KLiPtF6 (P312)

This crystal was built from RbNaPtF6 (P312) by replacing Na by Li, then replacing Rb by K.

How was it computed?
Our DFT code relaxed the cell in r2SCAN, with our DFT code's soft PAW datasets, plane waves to 500 eV, Gaussian smearing of 0.02 eV. That geometry also served for the hybrid HSE06 (Quantum ESPRESSO). A copy was also relaxed with PBEsol (our DFT code) and r2SCAN+SOC (our DFT code).

Computing times, on virtual CPUs of a shared Intel Xeon server
Method | k-points | One run
r2SCAN (our DFT code) | 6×6×4 | 84 s on 1 CPU
PBEsol (our DFT code) | 6×6×4 | 43 s on 1 CPU
HLE17 (VASP) | 6×6×4 | not given
r2SCAN+SOC (our DFT code) | 6×6×4 | 2.1 min on 1 CPU
HSE06 (Quantum ESPRESSO) | 3×3×2 | not given
One run is the wall time to compute the 9-atom cell from scratch, at fixed geometry with those k-points, plus any analysis of its bands, orbitals and charges, which differs between methods.

Where are the atoms?
{"space_group": "P312 (No. 149)", "abc_angstrom": [5.227, 5.227, 5.834], "angles": [90, 90, 120], "sites": [["F", "6l", 0.6475, 0.0143, 0.3151], ["Li", "1d", 0.3333, 0.6667, 0.5], ["K", "1a", 0, 0, 0], ["Pt", "1f", 0.6667, 0.3333, 0.5]]}

K has 6 F at 2.63 Å; Li has 6 F at 2.04 Å; Pt has 6 F at 1.95 Å.

What is known of its stability?
At 0 K, r2SCAN finds no imaginary vibration at the zone centre.

What does the calculation predict?
Property | r2SCAN | HSE06 | PBEsol | r2SCAN+SOC
Band gap (eV) | 3.34 | 4.99 | 2.78 | 3.06
Formation energy (eV/atom) | −2.347 | n/a | −2.151 | −2.362
Volume per atom (Å³) | 15.34 | n/a | 15.47 | 15.36
Mean static permittivity | 4.4 | n/a | 4.7 | n/a
Bulk modulus (GPa) | n/a | n/a | 28 | n/a
Mean electronic permittivity | 2.14 | n/a | 2.21 | n/a

In r2SCAN the gap is nearly direct; the valence edge is mainly Pt d and F p; the conduction edge is mainly Pt d and F p. The Bethe-Salpeter method HSE06+BSE in the program VASP has no result, as its attraction between an electron and a hole came out nearly as large as the gap, or larger.